Relaxed structures: InGaO3

In InGaO3, every Ga atom was replaced by Al or Sc. Each began in the structure of InGaO3, and the atoms and the lattice relaxed within its symmetry.

InGaO3 (P63/mmc), relaxed in WC (SIESTA):
{"group": "P6_3/mmc", "cell": {"a": 3.361, "c": 12.058}, "sites": [["Ga", "2c", "1/3", "2/3", 0.25], ["In", "2a", 0, 0, 0], ["O", "2b", 0, 0, 0.25], ["O", "4f", "1/3", "2/3", 0.0869]]}

InAlO3 (P63/mmc), relaxed in PBEsol (VASP):
{"group": "P6_3/mmc", "cell": {"a": 3.256, "c": 11.906}, "sites": [["Al", "2c", "1/3", "2/3", 0.25], ["In", "2a", 0, 0, 0], ["O", "2b", 0, 0, 0.25], ["O", "4f", "1/3", "2/3", 0.0918]]}

InAlO3 (P63/mmc), relaxed in LDA (Quantum ESPRESSO):
{"group": "P6_3/mmc", "cell": {"a": 3.223, "c": 11.775}, "sites": [["Al", "2c", "1/3", "2/3", 0.25], ["In", "2a", 0, 0, 0], ["O", "2b", 0, 0, 0.25], ["O", "4f", "1/3", "2/3", 0.0913]]}

InAlO3 (P63/mmc), relaxed in WC (SIESTA):
{"group": "P6_3/mmc", "cell": {"a": 3.278, "c": 11.922}, "sites": [["Al", "2c", "1/3", "2/3", 0.25], ["In", "2a", 0, 0, 0], ["O", "2b", 0, 0, 0.25], ["O", "4f", "1/3", "2/3", 0.0915]]}

InScO3 (P63/mmc), relaxed in PBEsol (VASP):
{"group": "P6_3/mmc", "cell": {"a": 3.431, "c": 12.536}, "sites": [["In", "2a", 0, 0, 0], ["O", "2b", 0, 0, 0.25], ["O", "4f", "1/3", "2/3", 0.0817], ["Sc", "2c", "1/3", "2/3", 0.25]]}

InScO3 (P63/mmc), relaxed in LDA (Quantum ESPRESSO):
{"group": "P6_3/mmc", "cell": {"a": 3.393, "c": 12.358}, "sites": [["In", "2a", 0, 0, 0], ["O", "2b", 0, 0, 0.25], ["O", "4f", "1/3", "2/3", 0.0814], ["Sc", "2c", "1/3", "2/3", 0.25]]}

InScO3 (P63/mmc), relaxed in WC (SIESTA):
{"group": "P6_3/mmc", "cell": {"a": 3.443, "c": 12.548}, "sites": [["In", "2a", 0, 0, 0], ["O", "2b", 0, 0, 0.25], ["O", "4f", "1/3", "2/3", 0.0824], ["Sc", "2c", "1/3", "2/3", 0.25]]}

InScO3 (P63/mmc), held on the lattice of InGaO3, relaxed in PBEsol (VASP):
{"group": "P6_3/mmc", "cell": {"a": 3.329, "c": 12.063}, "sites": [["In", "2a", 0, 0, 0], ["O", "2b", 0, 0, 0.25], ["O", "4f", "1/3", "2/3", 0.0815], ["Sc", "2c", "1/3", "2/3", 0.25]]}

InScO3 (P63/mmc), held on the lattice of InGaO3, relaxed in LDA (Quantum ESPRESSO):
{"group": "P6_3/mmc", "cell": {"a": 3.292, "c": 11.922}, "sites": [["In", "2a", 0, 0, 0], ["O", "2b", 0, 0, 0.25], ["O", "4f", "1/3", "2/3", 0.0812], ["Sc", "2c", "1/3", "2/3", 0.25]]}

InScO3 (P63/mmc), held on the lattice of InGaO3, relaxed in WC (SIESTA):
{"group": "P6_3/mmc", "cell": {"a": 3.361, "c": 12.059}, "sites": [["In", "2a", 0, 0, 0], ["O", "2b", 0, 0, 0.25], ["O", "4f", "1/3", "2/3", 0.0817], ["Sc", "2c", "1/3", "2/3", 0.25]]}
